Relaxed structures: HfTi2C2

In HfTi2C2, every Ti atom was replaced by Zr, Nb or W. Each began in the structure of HfTi2C2, and the atoms and the lattice relaxed within its symmetry.

HfZr2C2 (R-3m), relaxed in PBEsol:
{"group": "R-3m", "cell": {"a": 3.291, "c": 23.984}, "sites": [["C", "6c", 0, 0, 0.39], ["Hf", "3a", 0, 0, 0], ["Zr", "6c", 0, 0, 0.2266]]}

HfNb2C2 (R-3m), relaxed in PBEsol:
{"group": "R-3m", "cell": {"a": 3.169, "c": 22.71}, "sites": [["C", "6c", 0, 0, 0.3946], ["Hf", "3a", 0, 0, 0], ["Nb", "6c", 0, 0, 0.2207]]}

HfZr2C2 (R-3m), held on the lattice of HfTi2C2, relaxed in r2SCAN:
{"group": "R-3m", "cell": {"a": 3.163, "c": 22.763}, "sites": [["C", "6c", 0, 0, 0.3913], ["Hf", "3a", 0, 0, 0], ["Zr", "6c", 0, 0, 0.2219]]}

HfZr2C2 (R-3m), held on the lattice of HfTi2C2, relaxed in PBEsol:
{"group": "R-3m", "cell": {"a": 3.141, "c": 22.53}, "sites": [["C", "6c", 0, 0, 0.3919], ["Hf", "3a", 0, 0, 0], ["Zr", "6c", 0, 0, 0.2212]]}
